Relaxed structures: MgGa2SnN4

In MgGa2SnN4, every Ga atom was replaced by Sc, Y or In. Each began in the structure of MgGa2SnN4, and the atoms and the lattice relaxed within its symmetry.

MgGa2SnN4 (I-42m), relaxed in r2SCAN+D3(BJ)-ATM (our DFT code):
{"group": "I-42m", "cell": {"a": 4.632, "c": 9.315}, "sites": [["Ga", "4d", 0, 0.5, 0.25], ["Mg", "2a", 0, 0, 0], ["N", "8i", 0.2497, 0.2497, 0.8665], ["Sn", "2b", 0, 0, 0.5]]}

MgGa2SnN4 (I-42m), relaxed in HSE06 (our DFT code):
{"group": "I-42m", "cell": {"a": 4.639, "c": 9.316}, "sites": [["Ga", "4d", 0, 0.5, 0.25], ["Mg", "2a", 0, 0, 0], ["N", "8i", 0.2491, 0.2491, 0.3668], ["Sn", "2b", 0, 0, 0.5]]}

MgGa2SnN4 (I-42m), relaxed in HSE12s (our DFT code):
{"group": "I-42m", "cell": {"a": 4.62, "c": 9.282}, "sites": [["Ga", "4d", 0, 0.5, 0.25], ["Mg", "2a", 0, 0, 0], ["N", "8i", 0.2488, 0.2488, 0.3668], ["Sn", "2b", 0, 0, 0.5]]}

MgGa2SnN4 (I-42m), relaxed in LDA (SIESTA):
{"group": "I-42m", "cell": {"a": 4.62, "c": 9.302}, "sites": [["Ga", "4d", 0, 0.5, 0.25], ["Mg", "2a", 0, 0, 0], ["N", "8i", 0.2486, 0.2486, 0.8659], ["Sn", "2b", 0, 0, 0.5]]}

MgSc2SnN4 (I-42m), relaxed in HSE06 (our DFT code):
{"group": "I-42m", "cell": {"a": 4.862, "c": 9.595}, "sites": [["Mg", "2a", 0, 0, 0], ["N", "8i", 0.2453, 0.2453, 0.3743], ["Sc", "4d", 0, 0.5, 0.25], ["Sn", "2b", 0, 0, 0.5]]}

MgSc2SnN4 (I-42m), relaxed in HSE12s (our DFT code):
{"group": "I-42m", "cell": {"a": 4.851, "c": 9.567}, "sites": [["Mg", "2a", 0, 0, 0], ["N", "8i", 0.245, 0.245, 0.3746], ["Sc", "4d", 0, 0.5, 0.25], ["Sn", "2b", 0, 0, 0.5]]}

MgSc2SnN4 (I-42m), relaxed in LDA (SIESTA):
{"group": "I-42m", "cell": {"a": 4.837, "c": 9.536}, "sites": [["Mg", "2a", 0, 0, 0], ["N", "8i", 0.2476, 0.2476, 0.3725], ["Sc", "4d", 0, 0.5, 0.25], ["Sn", "2b", 0, 0, 0.5]]}

MgY2SnN4 (I-42m), relaxed in PBEsol (our DFT code):
{"group": "I-42m", "cell": {"a": 5.102, "c": 9.827}, "sites": [["Mg", "2a", 0, 0, 0], ["N", "8i", 0.2438, 0.2438, 0.3836], ["Sn", "2b", 0, 0, 0.5], ["Y", "4d", 0, 0.5, 0.25]]}

MgY2SnN4 (I-42m), relaxed in HSE06 (our DFT code):
{"group": "I-42m", "cell": {"a": 5.108, "c": 9.859}, "sites": [["Mg", "2a", 0, 0, 0], ["N", "8i", 0.2424, 0.2424, 0.3841], ["Sn", "2b", 0, 0, 0.5], ["Y", "4d", 0, 0.5, 0.25]]}

MgY2SnN4 (I-42m), relaxed in HSE12s (our DFT code):
{"group": "I-42m", "cell": {"a": 5.095, "c": 9.834}, "sites": [["Mg", "2a", 0, 0, 0], ["N", "8i", 0.2421, 0.2421, 0.3844], ["Sn", "2b", 0, 0, 0.5], ["Y", "4d", 0, 0.5, 0.25]]}

MgY2SnN4 (I-42m), relaxed in LDA (SIESTA):
{"group": "I-42m", "cell": {"a": 5.076, "c": 9.824}, "sites": [["Mg", "2a", 0, 0, 0], ["N", "8i", 0.2451, 0.2451, 0.3828], ["Sn", "2b", 0, 0, 0.5], ["Y", "4d", 0, 0.5, 0.25]]}

MgIn2SnN4 (I-42m), relaxed in r2SCAN+D3(BJ)-ATM (our DFT code):
{"group": "I-42m", "cell": {"a": 4.908, "c": 9.742}, "sites": [["In", "4d", 0, 0.5, 0.25], ["Mg", "2a", 0, 0, 0], ["N", "8i", 0.248, 0.248, 0.3813], ["Sn", "2b", 0, 0, 0.5]]}

MgIn2SnN4 (I-42m), relaxed in HSE12s (our DFT code):
{"group": "I-42m", "cell": {"a": 4.89, "c": 9.698}, "sites": [["In", "4d", 0, 0.5, 0.25], ["Mg", "2a", 0, 0, 0], ["N", "8i", 0.2462, 0.2462, 0.3807], ["Sn", "2b", 0, 0, 0.5]]}

MgIn2SnN4 (I-42m), relaxed in LDA (SIESTA):
{"group": "I-42m", "cell": {"a": 4.903, "c": 9.714}, "sites": [["In", "4d", 0, 0.5, 0.25], ["Mg", "2a", 0, 0, 0], ["N", "8i", 0.249, 0.249, 0.3805], ["Sn", "2b", 0, 0, 0.5]]}

MgIn2SnN4 (I-42m), held on the lattice of MgGa2SnN4, relaxed in r2SCAN (our DFT code):
{"group": "I-42m", "cell": {"a": 4.643, "c": 9.333}, "sites": [["In", "4d", 0, 0.5, 0.25], ["Mg", "2a", 0, 0, 0], ["N", "8i", 0.2467, 0.2467, 0.8827], ["Sn", "2b", 0, 0, 0.5]]}

MgIn2SnN4 (I-42m), held on the lattice of MgGa2SnN4, relaxed in PBEsol (our DFT code):
{"group": "I-42m", "cell": {"a": 4.643, "c": 9.334}, "sites": [["In", "4d", 0, 0.5, 0.25], ["Mg", "2a", 0, 0, 0], ["N", "8i", 0.2467, 0.2467, 0.8823], ["Sn", "2b", 0, 0, 0.5]]}

MgIn2SnN4 (I-42m), held on the lattice of MgGa2SnN4, relaxed in HSE06 (our DFT code):
{"group": "I-42m", "cell": {"a": 4.639, "c": 9.316}, "sites": [["In", "4d", 0, 0.5, 0.25], ["Mg", "2a", 0, 0, 0], ["N", "8i", 0.2477, 0.2477, 0.8823], ["Sn", "2b", 0, 0, 0.5]]}

MgIn2SnN4 (I-42m), held on the lattice of MgGa2SnN4, relaxed in HSE12s (our DFT code):
{"group": "I-42m", "cell": {"a": 4.62, "c": 9.282}, "sites": [["In", "4d", 0, 0.5, 0.25], ["Mg", "2a", 0, 0, 0], ["N", "8i", 0.2479, 0.2479, 0.8823], ["Sn", "2b", 0, 0, 0.5]]}

MgIn2SnN4 (I-42m), held on the lattice of MgGa2SnN4, relaxed in LDA (SIESTA):
{"group": "I-42m", "cell": {"a": 4.62, "c": 9.301}, "sites": [["In", "4d", 0, 0.5, 0.25], ["Mg", "2a", 0, 0, 0], ["N", "8i", 0.2456, 0.2456, 0.882], ["Sn", "2b", 0, 0, 0.5]]}
